Relaxed structures: Cd7ZnS2Se6

One point defect at a time was put into Cd7ZnS2Se6: S vacancy (next to 4 Cd); Se vacancy (site 5 of 6). The perfect cell has 32 atoms. Its lattice was held, and the atoms relaxed.

Cd7ZnS2Se6 (Pm), relaxed in HSE06:
{"group": "Pm", "cell": {"a": 7.388, "b": 4.254, "c": 14.111, "beta": 99.97}, "sites": [["Cd", "1a", 0.0146, 0, 0.5096], ["Cd", "1a", 0.2477, 0, 0.2429], ["Cd", "1a", 0.4882, 0, 0.9949], ["Cd", "1a", 0.7489, 0, 0.7528], ["Cd", "1b", 0.0105, 0.5, 0.0004], ["Cd", "1b", 0.4889, 0.5, 0.5041], ["Cd", "1b", 0.7509, 0.5, 0.2515], ["S", "1a", 0.1867, 0, 0.0604], ["S", "1b", 0.1908, 0.5, 0.5736], ["Se", "1a", 0.4165, 0, 0.8029], ["Se", "1a", 0.6879, 0, 0.5629], ["Se", "1a", 0.9442, 0, 0.318], ["Se", "1b", 0.4341, 0.5, 0.3132], ["Se", "1b", 0.6874, 0.5, 0.0597], ["Se", "1b", 0.955, 0.5, 0.8096], ["Zn", "1b", 0.2479, 0.5, 0.7436]]}

A neutral S vacancy (next to 4 Cd) in Cd7ZnS2Se6 (Pm), 32-atom cell, relaxed in HSE06:
31
Lattice="0 -8.5088 0 -7.3882 -4.2544 -0.005 2.4533 -4.2544 -13.8958" pbc="T T T"
Cd -1.239 -6.513 -13.844
Cd -4.675 -12.117 -13.743
Se -5.08 -8.464 -11.44
Se -1.046 -10.617 -11.309
Se -5.027 -12.715 -11.243
Se -1.09 -6.368 -11.184
Cd -3.625 -10.54 -10.479
Cd -3.671 -6.405 -10.509
Zn -0.02 -8.498 -10.367
Zn 0.034 -4.216 -10.369
S -0.009 -8.53 -7.995
S -0.007 -4.284 -7.989
Se -3.708 -6.408 -7.861
Se -3.695 -10.664 -7.809
Cd 1.134 -10.662 -7.089
Cd -2.373 -8.514 -6.97
Cd 1.122 -6.414 -7.021
Cd -2.371 -4.315 -6.938
Se -6.217 -6.421 -4.437
Se -6.37 -10.738 -4.321
Se -2.468 -8.548 -4.313
Se -2.412 -4.484 -4.24
Cd -5.004 -8.611 -3.586
Cd -4.932 -4.281 -3.458
Cd -1.291 -2.24 -3.463
Cd -1.323 -6.583 -2.818
Se -4.856 -8.526 -0.886
S -1.306 -2.021 -0.902
Se -5.005 -4.383 -0.792
Cd -0.408 -8.123 -0.277
Cd -3.233 -6.458 -0.183

A neutral S vacancy (next to 4 Cd) in Cd7ZnS2Se6 (Pm), 32-atom cell, relaxed in PBEsol:
31
Lattice="0 -8.4193 0 -7.3083 -4.2097 -0.0042 2.4283 -4.2097 -13.7501" pbc="T T T"
Cd -1.235 -6.456 -13.7
Cd -4.612 -11.963 -13.599
Se -5.029 -8.379 -11.334
Se -1.021 -10.505 -11.207
Se -4.977 -12.589 -11.122
Se -1.065 -6.298 -11.064
Cd -3.577 -10.434 -10.383
Cd -3.623 -6.345 -10.406
Zn -0.02 -8.411 -10.263
Zn 0.035 -4.166 -10.263
S -0.008 -8.441 -7.92
S -0.006 -4.24 -7.915
Se -3.672 -6.341 -7.78
Se -3.656 -10.552 -7.727
Cd 1.114 -10.551 -7.013
Cd -2.341 -8.422 -6.894
Cd 1.103 -6.347 -6.943
Cd -2.34 -4.272 -6.86
Se -6.151 -6.346 -4.387
Se -6.334 -10.628 -4.264
Se -2.437 -8.442 -4.26
Se -2.384 -4.458 -4.185
Cd -4.956 -8.526 -3.554
Cd -4.88 -4.223 -3.408
Cd -1.287 -2.219 -3.433
Cd -1.319 -6.513 -2.726
Se -4.788 -8.432 -0.881
S -1.303 -1.983 -0.897
Se -4.966 -4.362 -0.766
Cd -0.41 -8.023 -0.284
Cd -3.139 -6.4 -0.204

A neutral S vacancy (next to 4 Cd) in Cd7ZnS2Se6 (Pm), 32-atom cell, relaxed in r2SCAN:
31
Lattice="0 -8.4899 0 -7.3721 -4.2449 -0.0062 2.4456 -4.2449 -13.861" pbc="T T T"
Cd -1.249 -6.513 -13.806
Cd -4.65 -12.053 -13.707
Se -5.079 -8.451 -11.418
Se -1.035 -10.595 -11.286
Se -5.026 -12.691 -11.217
Se -1.078 -6.354 -11.15
Cd -3.614 -10.52 -10.457
Cd -3.661 -6.396 -10.491
Zn -0.02 -8.482 -10.348
Zn 0.034 -4.205 -10.349
S -0.01 -8.512 -7.993
S -0.009 -4.277 -7.986
Se -3.688 -10.64 -7.785
Se -3.703 -6.394 -7.845
Cd 1.125 -10.64 -7.078
Cd 1.113 -6.401 -7.004
Cd -2.363 -8.491 -6.949
Cd -2.363 -4.308 -6.916
Se -6.208 -6.406 -4.432
Se -6.378 -10.718 -4.306
Se -2.461 -8.516 -4.296
Se -2.409 -4.487 -4.221
Cd -4.998 -8.597 -3.583
Cd -1.297 -2.235 -3.461
Cd -4.928 -4.269 -3.441
Cd -1.326 -6.564 -2.763
Se -4.836 -8.507 -0.883
S -1.313 -2.003 -0.902
Se -5.008 -4.396 -0.777
Cd -0.418 -8.084 -0.282
Cd -3.176 -6.452 -0.198

A neutral Se vacancy (site 5 of 6) in Cd7ZnS2Se6 (Pm), 32-atom cell, relaxed in HSE06:
31
Lattice="0 -8.5088 0 -7.3882 -4.2544 -0.005 2.4533 -4.2544 -13.8958" pbc="T T T"
Cd -1.118 -10.636 -13.803
Cd -1.022 -6.382 -13.849
Se -5.125 -12.751 -11.281
Se -5.125 -8.521 -11.281
Se -1.149 -10.636 -11.146
Se -1.168 -6.382 -11.149
Cd -3.736 -10.636 -10.45
Cd -3.785 -14.89 -10.41
Zn -0.048 -8.515 -10.281
Zn -0.048 -4.248 -10.281
S -0.07 -8.538 -7.917
S -0.07 -4.226 -7.917
Se -3.743 -10.636 -7.814
Se -3.985 -6.382 -7.736
Cd 1.078 -6.382 -7.188
Cd -2.475 -8.426 -7.057
Cd -2.475 -4.338 -7.057
Cd 0.914 -2.127 -6.48
Se -6.241 -10.636 -4.455
Se -2.356 -8.558 -4.387
Se -2.356 -4.205 -4.387
Cd -0.545 -2.127 -3.928
Cd -4.729 -12.488 -3.402
Cd -4.729 -8.785 -3.402
Cd -1.306 -6.382 -3.356
S -1.159 -2.127 -1.122
Se -4.912 -8.511 -0.813
S -1.204 -6.382 -0.835
Se -4.912 -4.252 -0.813
Cd -0.114 -8.578 -0.043
Cd -0.114 -4.186 -0.043

A neutral Se vacancy (site 5 of 6) in Cd7ZnS2Se6 (Pm), 32-atom cell, relaxed in PBEsol:
31
Lattice="0 -8.4193 0 -7.3083 -4.2097 -0.0042 2.4283 -4.2097 -13.7501" pbc="T T T"
Cd -1.1 -10.524 -13.656
Cd -1.003 -6.314 -13.724
Se -5.072 -12.619 -11.16
Se -5.072 -8.43 -11.16
Se -1.126 -10.524 -11.02
Se -1.137 -6.314 -11.032
Cd -3.728 -14.734 -10.302
Cd -3.69 -10.524 -10.338
Zn -0.043 -8.428 -10.168
Zn -0.043 -4.201 -10.168
S -0.059 -8.464 -7.83
S -0.059 -4.165 -7.83
Se -3.697 -10.524 -7.725
Se -3.955 -6.314 -7.649
Cd 1.063 -6.314 -7.118
Cd -2.441 -8.33 -6.975
Cd -2.441 -4.299 -6.975
Cd 0.9 -2.105 -6.386
Se -6.205 -10.524 -4.424
Se -2.325 -8.496 -4.333
Se -2.325 -4.133 -4.333
Cd -0.505 -2.105 -3.851
Cd -4.714 -12.381 -3.392
Cd -4.714 -8.667 -3.392
Cd -1.322 -6.314 -3.323
S -1.133 -2.105 -1.143
Se -4.859 -8.419 -0.807
S -1.184 -6.314 -0.826
Se -4.859 -4.21 -0.807
Cd -0.111 -8.49 -0.043
Cd -0.111 -4.139 -0.043

A neutral Se vacancy (site 5 of 6) in Cd7ZnS2Se6 (Pm), 32-atom cell, relaxed in r2SCAN:
31
Lattice="0 -8.4899 0 -7.3721 -4.2449 -0.0062 2.4456 -4.2449 -13.861" pbc="T T T"
Cd -1.113 -10.612 -13.762
Cd -1.015 -6.367 -13.817
Se -5.126 -12.724 -11.252
Se -5.126 -8.501 -11.252
Se -1.141 -10.612 -11.107
Se -1.156 -6.367 -11.112
Cd -3.774 -14.857 -10.385
Cd -3.729 -10.612 -10.426
Zn -0.048 -8.499 -10.251
Zn -0.048 -4.235 -10.251
S -0.064 -8.533 -7.903
S -0.064 -4.202 -7.903
Se -3.734 -10.612 -7.793
Se -3.988 -6.367 -7.712
Cd 1.07 -6.367 -7.184
Cd -2.465 -8.403 -7.04
Cd -2.465 -4.332 -7.04
Cd 0.912 -2.122 -6.432
Se -6.248 -10.612 -4.458
Se -2.351 -8.557 -4.373
Se -2.351 -4.178 -4.373
Cd -0.51 -2.122 -3.901
Cd -4.74 -12.471 -3.409
Cd -4.74 -8.754 -3.409
Cd -1.326 -6.367 -3.353
S -1.15 -2.122 -1.143
Se -4.9 -8.491 -0.812
S -1.197 -6.367 -0.835
Se -4.9 -4.244 -0.812
Cd -0.113 -8.561 -0.043
Cd -0.113 -4.174 -0.043
